Crystal record: Co3RhO8 (R-3m)

This crystal was modelled from CoO2 (C2/m) by replacing 25% of the Co by Rh in an ordered pattern.

How was it computed?
The geometry is from r2SCAN+D3(BJ) (500 eV cutoff) under symmetry constraints. Values from rVV10 follow a separate relaxation.

Computing times, on virtual CPUs of a shared Intel Xeon server
Method | k-points | One run
r2SCAN+D3(BJ) | 7×7×7 | 4.1 min on 2 CPUs
rVV10 | 7×7×7 | 3.1 min on 1 CPU
r2SCAN | 7×7×7 | 1.9 min on 2 CPUs
One run is the wall time to compute the 12-atom cell from scratch, at fixed geometry with those k-points, plus any analysis of its bands, orbitals and charges, which differs between methods.

r2SCAN+D3(BJ) tends to overstate a metal's moments. r2SCAN+D3(BJ) often misses the gap of magnetic compounds like this one. The density of states is a broadened average over interpolated bands, and can be 20% or more from the value at the Fermi level itself. Bulk Co3RhO8 was computed with parallel spins. At its relaxed geometry under rVV10, the lower of two antiparallel starts ends within 15 meV per magnetic atom, so the true order is left open. That test may not hold for r2SCAN+D3(BJ), which finds much larger moments.

What does the calculation predict?
Spin moment per atom (μB): rVV10 gives 0.16
Density of states within 0.4 eV of E_F (states/eV per atom): rVV10 gives 0.90

The hybrid HISS in a DFT program has no result, as its electronic state failed the program's own checks. The hybrid HSE06+D3(BJ) in a DFT program has no result, as its electronic state failed the program's own checks.

What is known of its stability?
At 0 K, r2SCAN+D3(BJ) finds it unstable, with imaginary vibration at the zone centre (down to 279i cm⁻¹), though rVV10 finds no imaginary vibration at the zone centre. Its r2SCAN+D3(BJ) energy of mixing from CoO2 and RhO2 in the R-3m structure is +18 meV/atom.

Where are the atoms?
The crystal is trigonal (R-3m). Its primitive cell in fractional coordinates:
a, b, c = 5.461, 5.461, 5.461 Å; α, β, γ = 62.92°, 62.92°, 62.92°
O 0.2746 0.7551 0.7551
O 0.2654 0.2654 0.2654
O 0.7551 0.7551 0.2746
O 0.7551 0.2746 0.7551
O 0.7346 0.7346 0.7346
O 0.7254 0.2449 0.2449
O 0.2449 0.7254 0.2449
O 0.2449 0.2449 0.7254
Rh 0 0 0
Co 0 0.5 0.5
Co 0.5 0 0.5
Co 0.5 0.5 0